Relaxed structures from a DFT study of Si on Se's site in CdSe (P63mc)

They can include metastable forms and reference structures, such as a clean host or a free molecule. Learned potentials proposed many of the starting structures, and made any amorphous part.

A periodic cell (Cd48Se47Si, charge +3, atomic moments summing to 0.5 μB), relaxed in r2SCAN+rVV10:
96
Lattice="0 0 14.0861 12.9489 7.476 0 0 14.9521 0" pbc="T T T"
Cd 4.348 9.943 0.009
Cd 2.154 6.174 0.094
Cd 8.72 10.02 0.07
Cd 11.456 8.271 1.979
Se 10.789 20.792 2.503
Se 4.356 2.561 2.607
Se 6.393 6.284 2.625
Se 0.115 9.882 2.588
Se 2.052 13.73 2.589
Se 6.306 13.711 2.618
Se 10.68 13.763 2.596
Se 8.637 17.433 2.613
Se 1.911 5.988 2.722
Se 4.342 9.888 2.656
Se 8.824 10.042 2.864
Cd 8.463 4.958 3.505
Cd 2.199 8.527 3.486
Cd 4.184 12.372 3.499
Cd 6.495 16.201 3.498
Cd 10.848 16.266 3.47
Cd 4.23 5.041 3.558
Cd 6.491 8.704 3.646
Cd 0.049 12.302 3.571
Cd 8.488 12.682 3.564
Cd 12.599 12.426 3.744
Cd 2.644 15.969 3.725
Si 10.986 9.981 3.842
Se 10.774 8.888 5.9
Se 8.571 5.03 6.128
Se 2.173 8.747 6.118
Se 4.304 12.483 6.131
Se 6.44 16.218 6.136
Se 10.79 16.258 6.103
Se 2.102 1.321 6.225
Se 4.325 5.015 6.176
Se 6.496 8.786 6.247
Se 0.039 12.489 6.175
Se 8.629 12.543 6.181
Se 12.943 12.505 6.32
Cd 10.772 21.115 6.908
Cd 0.008 9.96 7.017
Cd 2.201 13.751 7.05
Cd 8.611 17.46 6.974
Cd 4.326 2.536 7.065
Cd 2.215 6.302 7.063
Cd 6.444 6.285 7.088
Cd 4.286 10.009 7.065
Cd 8.616 10.083 7.085
Cd 6.439 13.746 7.053
Cd 10.757 13.819 7.073
Cd 12.88 10.021 7.17
Se 10.786 6.237 9.569
Se 0.043 9.918 9.649
Se 8.652 17.431 9.611
Se 2.184 6.224 9.691
Se 6.456 6.274 9.713
Se 4.332 9.953 9.703
Se 8.685 9.973 9.724
Se 2.18 13.707 9.672
Se 6.459 13.686 9.686
Se 10.748 13.745 9.702
Se 4.368 17.47 9.695
Se 0.027 2.489 9.82
Cd 0.003 12.425 10.392
Cd 8.609 19.916 10.428
Cd 10.796 8.668 10.521
Cd 12.931 12.562 10.504
Cd 2.274 16.166 10.548
Cd 6.519 16.181 10.52
Cd 4.326 4.993 10.596
Cd 2.192 8.697 10.597
Cd 6.496 8.754 10.6
Cd 4.312 12.432 10.563
Cd 8.615 12.48 10.573
Cd 10.804 16.243 10.552
Se 0.095 12.381 13.049
Se 8.489 4.917 13.082
Se 4.311 5.009 13.237
Se 2.227 8.635 13.236
Se 4.306 12.418 13.205
Se 8.625 12.452 13.229
Se 12.897 12.56 13.179
Se 6.478 16.143 13.166
Se 2.236 16.184 13.221
Se 10.805 16.27 13.191
Cd 0.04 2.545 13.301
Se 6.579 8.788 13.265
Se 10.829 8.536 13.402
Cd 10.769 20.681 13.929
Cd 0.088 9.928 14.032
Cd 2.163 13.672 14.021
Cd 10.719 13.799 14.037
Cd 4.405 17.475 14.042
Cd 6.462 6.293 14.069
Cd 6.44 13.679 14.072
Cd 8.591 17.415 14.062

A periodic cell (Cd24Se23Si, charge +4), relaxed in HSE06:
48
Lattice="8.6326 0 -7.0431 -4.3163 7.476 -7.0431 4.3163 7.476 7.0431" pbc="T T T"
Cd 1.723 8.362 -10.4
Se 4.247 4.866 -7.857
Se 2.375 8.57 -7.92
Se 6.488 8.667 -7.843
Cd 0.165 9.577 -7.24
Cd 4.404 10.077 -7.132
Cd 2.147 6.092 -6.93
Cd 6.268 6.191 -6.921
Cd 8.572 9.968 -6.91
Se 4.325 10.012 -4.503
Se -0.184 10.112 -4.528
Se 4.327 2.491 -4.361
Se -2.288 6.166 -4.414
Se 6.486 13.574 -4.406
Se 2.048 6.23 -4.293
Se 6.25 6.183 -4.287
Se 8.6 9.822 -4.301
Cd -0.134 4.931 -3.567
Cd 2.283 8.732 -3.615
Cd 6.347 8.706 -3.462
Cd 4.114 4.898 -3.359
Cd 8.558 5.582 -3.388
Cd 8.589 12.329 -3.419
Cd 4.328 12.408 -3.449
Cd -1.726 8.377 -3.296
Cd 10.825 8.895 -3.341
Cd 0.147 12.545 -3.288
Se 2.116 8.999 -1.006
Se 2.213 1.097 -0.929
Se -0.165 5.1 -0.896
Se 8.513 5.072 -0.878
Se 6.429 8.625 -0.83
Se -0.137 12.432 -0.762
Se 4.294 12.463 -0.832
Se 10.899 8.774 -0.727
Se 3.997 4.821 -0.533
Cd 0.212 2.608 -0.334
Cd 1.86 6.594 -0.297
Cd 10.684 6.272 0.029
Cd 8.602 9.866 0.011
Cd 4.363 9.987 0.014
Cd 2.086 13.578 0.001
Cd 6.299 6.178 0.099
Si 2.444 3.943 1.232
Se 2.203 6.068 2.466
Se 6.506 6.193 2.692
Se 4.317 9.924 2.654
Cd 6.48 8.695 3.462

A periodic cell (Cd24Se23Si, charge +3, net moment 1 μB), relaxed in HSE06:
48
Lattice="8.6326 0 -7.0431 -4.3163 7.476 -7.0431 4.3163 7.476 7.0431" pbc="T T T"
Cd 1.693 8.445 -10.458
Cd 6.367 8.537 -10.286
Se 2.265 8.674 -7.966
Se 4.286 4.954 -7.927
Se 6.486 8.719 -7.752
Cd 2.136 6.181 -7.066
Cd 6.425 6.165 -7.07
Cd 4.329 9.997 -7.02
Cd 8.674 9.97 -6.956
Se -0.168 10.019 -4.588
Se 6.465 13.636 -4.454
Se 4.282 2.543 -4.432
Se -2.251 6.239 -4.397
Se 2.091 6.216 -4.433
Se 6.316 6.308 -4.438
Se 4.161 10.019 -4.399
Se 8.588 9.893 -4.324
Cd -0.057 4.99 -3.591
Cd 4.234 5.001 -3.492
Cd 6.309 8.797 -3.503
Cd 8.584 12.412 -3.499
Cd 4.279 12.491 -3.506
Cd 2.199 8.592 -3.443
Cd 0.212 12.422 -3.391
Cd 8.393 5.512 -3.257
Cd 10.815 9.266 -3.18
Se 2.283 1.136 -1.005
Se -0.077 4.964 -0.948
Se 4.294 4.981 -0.883
Se 6.501 8.715 -0.884
Se 4.302 12.444 -0.885
Se 8.615 5.033 -0.781
Se 2.132 8.696 -0.844
Se 0.003 12.426 -0.822
Se 10.982 8.824 -0.647
Cd 4.407 2.453 -0.25
Cd 2.08 6.181 -0.166
Cd 4.329 9.951 -0.085
Cd 0.349 2.555 -0.018
Cd 6.398 6.254 0.007
Cd 10.82 6.269 -0.05
Cd 8.657 9.955 -0.026
Cd 2.169 13.675 0.01
Si 1.863 3.176 2.179
Se 2.065 5.474 2.518
Se 6.468 6.27 2.621
Se 4.276 9.979 2.569
Cd 6.42 8.767 3.427

A periodic cell (Cd24Se23Si, charge +2), relaxed in HSE06:
48
Lattice="8.6326 0 -7.0431 -4.3163 7.476 -7.0431 4.3163 7.476 7.0431" pbc="T T T"
Cd 1.952 8.318 -10.253
Se 6.415 8.883 -8.075
Se 4.354 4.921 -7.976
Se 2.16 8.7 -7.76
Cd 6.465 6.356 -7.38
Cd 2.221 6.131 -7.079
Cd -2.15 6.293 -7.127
Cd 6.646 13.793 -7.051
Cd 8.315 2.88 -7.024
Cd 4.306 9.992 -6.908
Si 7.275 3.746 -4.815
Se 6.52 6.065 -4.736
Se 5.113 2.763 -4.537
Se -2.167 6.154 -4.491
Se 2.184 6.169 -4.465
Se 8.699 9.867 -4.517
Se 0.161 9.997 -4.463
Se 6.558 13.588 -4.415
Se 4.462 9.79 -4.31
Cd 0.021 4.867 -3.732
Cd 4.34 5.164 -3.462
Cd -1.631 8.449 -3.508
Cd 2.233 8.629 -3.523
Cd 6.689 8.576 -3.5
Cd 4.385 12.31 -3.541
Cd 8.691 12.307 -3.533
Cd 8.777 4.541 -2.979
Se 0.035 5.2 -1.15
Se 10.889 8.684 -1.067
Se 4.354 5.023 -0.862
Se 2.188 8.672 -0.892
Se 6.561 8.714 -0.883
Se 0.058 12.453 -0.919
Se 4.325 12.494 -0.91
Se 1.953 1.418 -0.639
Se 8.694 5.055 -0.492
Cd 4.348 9.968 -0.164
Cd 4.271 2.517 -0.064
Cd 8.783 9.886 -0.129
Cd 0.032 9.952 -0.107
Cd 2.146 6.196 0.042
Cd 6.437 6.293 0.1
Se 4.33 9.858 2.499
Se 2.045 5.98 2.678
Se 6.563 6.248 2.739
Cd 2.17 8.53 3.34
Cd 4.336 5.004 3.495
Cd 6.027 8.512 3.876

A periodic cell (Cd24Se23Si, charge +1, net moment 1 μB), relaxed in HSE06:
48
Lattice="8.6326 0 -7.0431 -4.3163 7.476 -7.0431 4.3163 7.476 7.0431" pbc="T T T"
Cd 4.156 5.12 -10.611
Se 4.278 4.975 -7.966
Se 2.255 8.742 -7.979
Se 6.433 8.736 -7.952
Cd 2.145 6.246 -7.099
Cd 6.41 6.242 -7.071
Cd 0.093 9.927 -7.056
Cd 4.323 2.525 -7.015
Cd 6.462 13.691 -7.002
Cd 4.306 9.925 -6.861
Si 9.282 2.955 -4.595
Se -2.221 6.203 -4.457
Se 4.403 2.515 -4.388
Se 2.145 6.304 -4.446
Se 6.335 6.321 -4.412
Se 0.209 9.802 -4.415
Se 8.576 10.063 -4.416
Se 6.482 14.103 -4.382
Se 4.379 10.096 -4.246
Cd 0.004 5.051 -3.645
Cd -1.986 8.638 -3.559
Cd 4.351 12.682 -3.554
Cd 2.245 1.245 -3.53
Cd 6.85 1.83 -3.534
Cd 4.202 4.994 -3.544
Cd -0.075 12.225 -3.502
Cd 6.502 8.757 -3.424
Cd 10.813 9.377 -3.357
Cd 2.336 8.69 -3.335
Cd 7.913 4.712 -3.128
Se -0.147 4.932 -0.999
Se 2.247 1.221 -0.909
Se 4.285 4.945 -0.876
Se 10.812 8.731 -0.86
Se -0.054 12.427 -0.875
Se 4.302 12.464 -0.903
Se 6.493 8.709 -0.804
Se 2.151 8.56 -0.699
Se 8.537 4.981 -0.631
Cd 0.086 2.452 -0.109
Cd 4.301 9.968 -0.068
Cd 2.128 13.686 -0.059
Cd 2.03 5.978 -0.014
Cd -0.011 9.923 -0.035
Cd 6.349 6.25 0.124
Se 1.698 5.097 2.574
Se 4.415 10.001 2.594
Se 6.312 6.221 2.741

A periodic cell (Cd24Se23Si, net moment 2 μB), relaxed in HSE06:
48
Lattice="8.6326 0 -7.0431 -4.3163 7.476 -7.0431 4.3163 7.476 7.0431" pbc="T T T"
Se 6.462 8.714 -8.022
Se 4.321 4.983 -7.927
Se 2.189 8.722 -7.877
Cd 4.337 2.494 -7.052
Cd 6.48 6.242 -7.06
Cd 8.601 9.954 -7.076
Cd 2.167 6.213 -7.032
Cd 0.024 9.981 -7.037
Cd 4.361 9.983 -7.033
Se 4.312 2.532 -4.405
Si 8.645 2.545 -4.373
Se -2.115 6.144 -4.406
Se 2.137 6.235 -4.385
Se 6.434 6.308 -4.415
Se 0.012 9.978 -4.398
Se 4.313 9.998 -4.389
Se 8.631 9.974 -4.419
Se 6.496 13.776 -4.382
Cd -2.176 8.666 -3.684
Cd 6.443 1.317 -3.462
Cd 0.031 4.93 -3.463
Cd 8.485 4.931 -3.464
Cd 4.317 5.029 -3.522
Cd 2.166 8.726 -3.509
Cd 6.473 8.769 -3.498
Cd 4.333 12.493 -3.534
Cd 8.63 12.462 -3.531
Se 2.24 1.193 -0.917
Se 4.298 4.992 -0.874
Se 2.148 8.703 -0.863
Se 6.485 8.722 -0.859
Se 10.817 8.734 -0.882
Se 4.339 12.444 -0.89
Se -0.008 12.459 -0.869
Se -0.003 4.905 -0.813
Se 8.627 5.013 -0.816
Cd 0.095 2.361 0.038
Cd 2.132 6.212 0.037
Cd 6.45 6.229 0.019
Cd 10.796 6.252 0.01
Cd 4.312 9.959 -0.012
Cd 2.177 13.664 -0.007
Se 4.318 9.94 2.638
Se 2.077 6.192 2.682
Se 6.456 6.216 2.659
Cd 4.27 4.997 3.526
Cd 2.148 8.7 3.501
Cd 6.484 8.71 3.486

A periodic cell (Cd24Se23Si, charge -2), relaxed in HSE06:
48
Lattice="8.6326 0 -7.0431 -4.3163 7.476 -7.0431 4.3163 7.476 7.0431" pbc="T T T"
Cd 4.335 5.06 -10.572
Cd 6.328 8.835 -10.544
Se 4.318 4.988 -7.907
Se 2.091 8.718 -7.857
Se 6.486 8.695 -7.841
Cd 4.291 9.969 -7.091
Cd 4.333 2.479 -7.039
Cd 2.151 6.233 -7.039
Cd 6.497 6.208 -6.973
Cd -2.191 6.282 -7.032
Cd -0.072 9.936 -6.978
Cd 8.616 9.986 -7.029
Cd 8.612 2.513 -6.851
Se 4.288 2.478 -4.404
Si 8.63 2.491 -4.378
Se 2.203 6.226 -4.389
Se -2.125 6.257 -4.399
Se 4.322 9.973 -4.408
Se 8.635 10.026 -4.382
Se 6.499 6.258 -4.338
Se 0.027 9.956 -4.34
Se 6.435 13.706 -4.337
Cd 0.008 5.013 -3.559
Cd 6.614 1.351 -3.526
Cd 8.681 4.817 -3.54
Cd 4.363 4.953 -3.523
Cd 2.182 8.725 -3.525
Cd 6.482 8.741 -3.534
Cd 4.299 12.451 -3.521
Se 2.12 1.26 -0.93
Se -0.024 4.983 -0.937
Se 4.287 4.964 -0.861
Se 2.143 8.717 -0.869
Se 6.46 8.722 -0.873
Se 10.781 8.725 -0.918
Se -0.03 12.481 -0.864
Se 4.286 12.467 -0.863
Se 8.628 5.02 -0.823
Cd 2.106 6.2 0.004
Cd 6.452 6.213 0.008
Cd 4.301 9.969 -0.012
Cd 10.763 6.273 0.068
Se 2.156 6.29 2.638
Se 4.318 9.991 2.621
Se 6.448 6.222 2.656
Cd 4.267 4.983 3.513
Cd 6.472 8.728 3.496
Cd 2.16 8.754 3.511

A periodic cell (Cd24Se23Si, charge -1, net moment 1 μB), relaxed in HSE06:
48
Lattice="8.6326 0 -7.0431 -4.3163 7.476 -7.0431 4.3163 7.476 7.0431" pbc="T T T"
Cd 4.32 5 -10.58
Cd 6.252 8.631 -10.558
Cd 2.355 8.783 -10.377
Se 4.317 4.98 -7.92
Se 6.457 8.715 -7.883
Se 2.128 8.735 -7.758
Cd -2.181 6.266 -7.075
Cd 8.615 9.979 -7.055
Cd 4.373 2.48 -7.036
Cd 2.165 6.206 -7.018
Cd 6.478 6.225 -7.008
Cd -0.078 9.967 -6.969
Cd 4.327 10.009 -7.016
Se 4.441 2.474 -4.384
Si 8.645 2.547 -4.436
Se -2.129 6.164 -4.436
Se 2.189 6.234 -4.377
Se 6.42 6.323 -4.37
Se 4.283 10.017 -4.358
Se 8.637 9.984 -4.402
Se 6.484 13.77 -4.356
Se -0.115 9.934 -4.33
Cd 2.239 1.259 -3.591
Cd 0.033 4.963 -3.554
Cd 8.5 4.896 -3.542
Cd 4.339 4.96 -3.507
Cd 2.105 8.747 -3.536
Cd 6.459 8.795 -3.497
Cd 4.323 12.514 -3.523
Se 2.166 1.249 -0.961
Se -0.024 5.006 -0.932
Se 4.288 4.978 -0.85
Se 2.145 8.725 -0.879
Se 10.839 8.752 -0.909
Se -0.03 12.478 -0.874
Se 4.309 12.475 -0.874
Se 8.633 5.025 -0.844
Se 6.49 8.736 -0.848
Cd 2.108 6.223 0.012
Cd 6.457 6.22 0.006
Cd 10.779 6.291 0.03
Cd 4.307 9.974 -0.023
Cd 0.065 2.526 0.104
Se 4.351 9.945 2.616
Se 2.087 6.229 2.655
Se 6.438 6.218 2.653
Cd 4.248 4.981 3.51
Cd 2.172 8.716 3.498

A periodic cell (Cd24Se23Si), relaxed in HSE06:
48
Lattice="8.6326 0 -7.0431 -4.3163 7.476 -7.0431 4.3163 7.476 7.0431" pbc="T T T"
Cd 4.209 5.153 -10.615
Se 4.289 4.97 -7.965
Se 2.234 8.756 -7.97
Se 6.466 8.698 -7.84
Cd 2.157 6.259 -7.115
Cd 4.328 2.502 -7.039
Cd 8.579 2.539 -7.012
Cd 6.451 6.194 -7.038
Cd 0.046 9.895 -7.02
Cd 6.485 13.688 -6.998
Cd 4.319 9.907 -6.867
Si 9.265 2.883 -4.61
Se -2.208 6.276 -4.465
Se 2.195 6.3 -4.464
Se 4.402 2.491 -4.408
Se 6.373 6.289 -4.38
Se 0.205 9.759 -4.382
Se 8.595 10.09 -4.411
Se 6.493 14.103 -4.375
Se 4.397 10.095 -4.24
Cd 0.002 5.097 -3.719
Cd 4.348 12.683 -3.561
Cd 2.248 1.242 -3.509
Cd 6.879 1.847 -3.547
Cd 4.23 4.965 -3.535
Cd -2.111 8.748 -3.463
Cd 6.525 8.745 -3.451
Cd -0.118 12.199 -3.532
Cd 10.844 9.378 -3.396
Cd 2.344 8.693 -3.345
Cd 7.953 4.636 -3.113
Se -0.157 4.951 -1.098
Se 2.163 1.286 -0.908
Se 4.276 4.926 -0.866
Se 10.791 8.704 -0.918
Se -0.035 12.424 -0.889
Se 4.291 12.488 -0.902
Se 6.487 8.696 -0.823
Se 2.167 8.543 -0.704
Se 8.55 4.977 -0.605
Cd 4.303 9.975 -0.091
Cd 2.115 13.758 -0.067
Cd 1.99 5.945 -0.01
Cd 0.019 9.926 -0.028
Cd 6.343 6.234 0.123
Se 1.699 5.086 2.536
Se 4.441 10.022 2.561
Se 6.3 6.215 2.744

A periodic cell (Cd24Se23Si, charge +2, net moment 2 μB), relaxed in HSE06:
48
Lattice="8.6326 0 -7.0431 -4.3163 7.476 -7.0431 4.3163 7.476 7.0431" pbc="T T T"
Cd 2.365 8.253 -10.285
Se 4.342 5.011 -7.928
Se 6.455 8.781 -7.949
Se 2.184 8.638 -7.775
Cd 8.494 2.527 -7.142
Cd 6.476 6.288 -7.074
Cd 2.167 6.115 -6.952
Cd 4.307 10.009 -7.01
Si 7.405 2.911 -4.683
Se 5.094 2.734 -4.573
Se 6.504 6.437 -4.451
Se 0.103 9.981 -4.489
Se 6.512 13.521 -4.483
Se -2.14 6.201 -4.425
Se 4.342 9.982 -4.389
Se 8.704 9.961 -4.443
Se 2.174 6.163 -4.343
Cd 0.001 4.922 -3.517
Cd 8.566 5.094 -3.539
Cd 4.435 5.156 -3.517
Cd 2.229 8.681 -3.547
Cd 6.538 8.874 -3.463
Cd 0.051 12.436 -3.536
Cd 4.316 12.435 -3.476
Cd 8.696 12.399 -3.507
Cd -1.664 8.497 -3.397
Se 10.798 8.623 -1.027
Se -0.019 5.015 -0.891
Se 4.357 4.995 -0.908
Se 8.62 4.969 -0.924
Se 2.152 8.689 -0.908
Se 0.036 12.444 -0.915
Se 4.316 12.463 -0.861
Se 2.1 1.289 -0.768
Se 6.519 8.769 -0.833
Cd 8.732 9.975 -0.164
Cd 4.337 2.517 -0.098
Cd 10.808 6.176 -0.092
Cd 4.296 9.95 -0.078
Cd 2.178 6.202 -0.05
Cd 6.497 6.262 -0.047
Cd 0.021 9.965 -0.028
Cd 2.159 13.693 -0.021
Se 2.174 6.1 2.588
Se 6.524 6.226 2.613
Se 4.328 9.95 2.58
Cd 2.173 8.615 3.368
Cd 6.088 8.489 3.732

A periodic cell (Cd24Se23Si, charge +1, net moment 3 μB), relaxed in HSE06:
48
Lattice="8.6326 0 -7.0431 -4.3163 7.476 -7.0431 4.3163 7.476 7.0431" pbc="T T T"
Cd 2.081 8.667 -10.525
Se 4.304 4.97 -7.92
Se 2.171 8.714 -7.907
Se 6.458 8.733 -7.911
Cd 6.446 6.225 -7.063
Cd 6.477 13.69 -7.059
Cd 2.157 6.208 -7.034
Cd 4.311 9.968 -7
Se 4.322 2.501 -4.393
Si 8.629 2.481 -4.399
Se -2.167 6.224 -4.391
Se 2.151 6.232 -4.393
Se 6.466 6.226 -4.418
Se 0.004 9.988 -4.412
Se 4.314 9.976 -4.374
Se 8.63 9.955 -4.396
Se 6.487 13.7 -4.414
Cd 0.008 4.967 -3.525
Cd 4.308 4.995 -3.516
Cd 8.639 5.095 -3.494
Cd -2.066 8.679 -3.484
Cd 2.157 8.717 -3.512
Cd 6.473 8.723 -3.508
Cd 8.629 12.439 -3.515
Cd 0.031 12.468 -3.503
Cd 4.317 12.467 -3.504
Se 2.168 1.235 -0.858
Se -0.005 4.994 -0.862
Se 4.315 4.983 -0.88
Se 8.625 4.967 -0.876
Se 2.148 8.722 -0.874
Se 6.47 8.711 -0.872
Se 10.773 8.713 -0.867
Se 0.003 12.454 -0.868
Se 4.317 12.454 -0.868
Cd -0.006 2.489 -0.105
Cd 4.324 2.502 -0.014
Cd 2.168 6.237 -0.014
Cd 6.461 6.227 0
Cd 0.004 9.97 0.006
Cd 4.313 9.959 -0.008
Cd 8.612 9.963 0.004
Cd 2.162 13.686 0.004
Se 2.186 6.217 2.637
Se 6.49 6.234 2.643
Se 4.321 9.958 2.644
Cd 2.158 8.723 3.513
Cd 6.47 8.716 3.525

A periodic cell (Cd24Se23Si, charge +4), relaxed in DD-RSH-CAM:
48
Lattice="8.6326 0 -7.0431 -4.3163 7.476 -7.0431 4.3163 7.476 7.0431" pbc="T T T"
Cd 1.737 8.367 -10.406
Se 4.247 4.864 -7.857
Se 2.386 8.568 -7.923
Se 6.489 8.667 -7.843
Cd 0.173 9.577 -7.241
Cd 4.407 10.078 -7.131
Cd 2.149 6.093 -6.927
Cd 6.267 6.191 -6.92
Cd 8.572 9.97 -6.908
Se 4.324 10.011 -4.504
Se -0.188 10.121 -4.534
Se 4.33 2.495 -4.359
Se -2.291 6.169 -4.415
Se 6.488 13.572 -4.406
Se 2.046 6.234 -4.286
Se 6.246 6.18 -4.284
Se 8.603 9.814 -4.297
Cd -0.136 4.931 -3.566
Cd 2.273 8.742 -3.623
Cd 6.345 8.706 -3.462
Cd 4.112 4.899 -3.351
Cd 8.558 5.576 -3.393
Cd 8.589 12.325 -3.421
Cd 4.329 12.406 -3.449
Cd -1.731 8.382 -3.299
Cd 10.827 8.878 -3.344
Cd 0.149 12.548 -3.287
Se 2.115 9.009 -1.014
Se 2.216 1.102 -0.926
Se -0.161 5.101 -0.893
Se 8.511 5.071 -0.882
Se 6.429 8.621 -0.829
Se -0.141 12.432 -0.76
Se 4.295 12.466 -0.83
Se 10.898 8.772 -0.728
Se 3.988 4.816 -0.525
Cd 0.205 2.604 -0.328
Cd 1.864 6.602 -0.3
Cd 10.681 6.271 0.031
Cd 8.602 9.865 0.013
Cd 4.363 9.988 0.014
Cd 2.084 13.579 0
Cd 6.296 6.174 0.097
Si 2.443 3.943 1.236
Se 2.208 6.063 2.459
Se 6.509 6.192 2.691
Se 4.316 9.922 2.656
Cd 6.481 8.695 3.462

A periodic cell (Cd24Se23Si, charge +3, net moment 1 μB), relaxed in DD-RSH-CAM:
48
Lattice="8.6326 0 -7.0431 -4.3163 7.476 -7.0431 4.3163 7.476 7.0431" pbc="T T T"
Cd 1.703 8.45 -10.463
Cd 6.37 8.533 -10.281
Se 2.271 8.675 -7.968
Se 4.286 4.954 -7.929
Se 6.489 8.72 -7.746
Cd 2.137 6.182 -7.066
Cd 6.425 6.165 -7.069
Cd 4.33 9.998 -7.016
Cd 8.676 9.97 -6.954
Se -0.176 10.016 -4.583
Se 6.465 13.636 -4.454
Se 4.284 2.545 -4.431
Se -2.253 6.237 -4.398
Se 2.091 6.219 -4.433
Se 6.314 6.308 -4.438
Se 4.154 10.018 -4.396
Se 8.59 9.886 -4.321
Cd -0.056 4.991 -3.593
Cd 4.232 5.002 -3.492
Cd 6.306 8.798 -3.506
Cd 8.582 12.408 -3.501
Cd 4.279 12.489 -3.507
Cd 2.186 8.598 -3.446
Cd 0.213 12.423 -3.392
Cd 8.395 5.513 -3.257
Cd 10.817 9.249 -3.183
Se 2.286 1.136 -1.006
Se -0.076 4.964 -0.949
Se 4.292 4.98 -0.881
Se 6.502 8.712 -0.887
Se 4.302 12.444 -0.886
Se 8.614 5.031 -0.781
Se 2.132 8.698 -0.845
Se 0.002 12.425 -0.822
Se 10.977 8.819 -0.645
Cd 4.411 2.452 -0.246
Cd 2.08 6.184 -0.163
Cd 4.331 9.951 -0.087
Cd 0.343 2.551 -0.026
Cd 6.398 6.252 0.007
Cd 10.819 6.265 -0.049
Cd 8.655 9.956 -0.025
Cd 2.168 13.673 0.008
Si 1.87 3.195 2.18
Se 2.07 5.486 2.521
Se 6.47 6.272 2.621
Se 4.273 9.978 2.567
Cd 6.419 8.77 3.425

A periodic cell (Cd24Se23Si, charge +2), relaxed in DD-RSH-CAM:
48
Lattice="8.6326 0 -7.0431 -4.3163 7.476 -7.0431 4.3163 7.476 7.0431" pbc="T T T"
Cd 1.956 8.321 -10.253
Se 6.409 8.887 -8.079
Se 4.356 4.919 -7.974
Se 2.162 8.701 -7.758
Cd 6.465 6.358 -7.375
Cd 2.222 6.131 -7.078
Cd -2.149 6.292 -7.126
Cd 6.646 13.792 -7.05
Cd 8.319 2.88 -7.039
Cd 4.305 9.993 -6.902
Si 7.259 3.739 -4.813
Se 6.531 6.057 -4.728
Se 5.1 2.759 -4.534
Se -2.17 6.155 -4.49
Se 2.182 6.169 -4.465
Se 8.696 9.867 -4.518
Se 0.162 9.998 -4.464
Se 6.559 13.588 -4.414
Se 4.467 9.785 -4.305
Cd 0.019 4.864 -3.737
Cd 4.339 5.164 -3.463
Cd -1.64 8.455 -3.514
Cd 2.234 8.63 -3.523
Cd 6.691 8.567 -3.5
Cd 4.386 12.308 -3.545
Cd 8.691 12.306 -3.534
Cd 8.782 4.543 -2.972
Se 0.036 5.207 -1.155
Se 10.888 8.683 -1.071
Se 4.356 5.023 -0.862
Se 2.187 8.672 -0.892
Se 6.56 8.714 -0.884
Se 0.059 12.452 -0.921
Se 4.326 12.497 -0.913
Se 1.956 1.418 -0.635
Se 8.691 5.057 -0.482
Cd 4.348 9.97 -0.167
Cd 4.273 2.519 -0.063
Cd 8.781 9.885 -0.127
Cd 0.03 9.952 -0.108
Cd 2.148 6.196 0.041
Cd 6.435 6.296 0.105
Se 4.332 9.854 2.495
Se 2.04 5.976 2.678
Se 6.566 6.252 2.744
Cd 2.169 8.53 3.335
Cd 4.337 5.003 3.493
Cd 6.042 8.524 3.873

A periodic cell (Cd24Se23Si, charge +1, net moment 1 μB), relaxed in DD-RSH-CAM:
48
Lattice="8.6326 0 -7.0431 -4.3163 7.476 -7.0431 4.3163 7.476 7.0431" pbc="T T T"
Cd 4.152 5.118 -10.611
Se 4.278 4.974 -7.967
Se 2.256 8.743 -7.982
Se 6.431 8.738 -7.951
Cd 2.144 6.247 -7.102
Cd 6.41 6.242 -7.073
Cd 0.095 9.927 -7.056
Cd 4.323 2.524 -7.014
Cd 6.464 13.691 -7
Cd 4.305 9.925 -6.858
Si 9.287 2.964 -4.594
Se -2.224 6.195 -4.46
Se 4.406 2.515 -4.386
Se 2.145 6.308 -4.45
Se 6.33 6.325 -4.415
Se 0.213 9.803 -4.414
Se 8.576 10.063 -4.418
Se 6.481 14.104 -4.382
Se 4.381 10.099 -4.242
Cd 0.005 5.051 -3.649
Cd -1.973 8.628 -3.556
Cd 4.349 12.684 -3.556
Cd 2.245 1.245 -3.533
Cd 6.849 1.821 -3.537
Cd 4.198 4.996 -3.546
Cd -0.08 12.228 -3.502
Cd 6.503 8.759 -3.423
Cd 10.812 9.365 -3.362
Cd 2.338 8.691 -3.333
Cd 7.91 4.728 -3.118
Se -0.147 4.932 -1.002
Se 2.252 1.22 -0.911
Se 4.285 4.946 -0.876
Se 10.808 8.725 -0.863
Se -0.054 12.426 -0.877
Se 4.302 12.464 -0.905
Se 6.494 8.709 -0.802
Se 2.152 8.557 -0.694
Se 8.539 4.983 -0.62
Cd 0.086 2.449 -0.125
Cd 4.302 9.968 -0.068
Cd 2.128 13.685 -0.062
Cd 2.03 5.978 -0.01
Cd -0.011 9.923 -0.035
Cd 6.348 6.251 0.127
Se 1.691 5.103 2.58
Se 4.415 9.999 2.593
Se 6.308 6.219 2.745
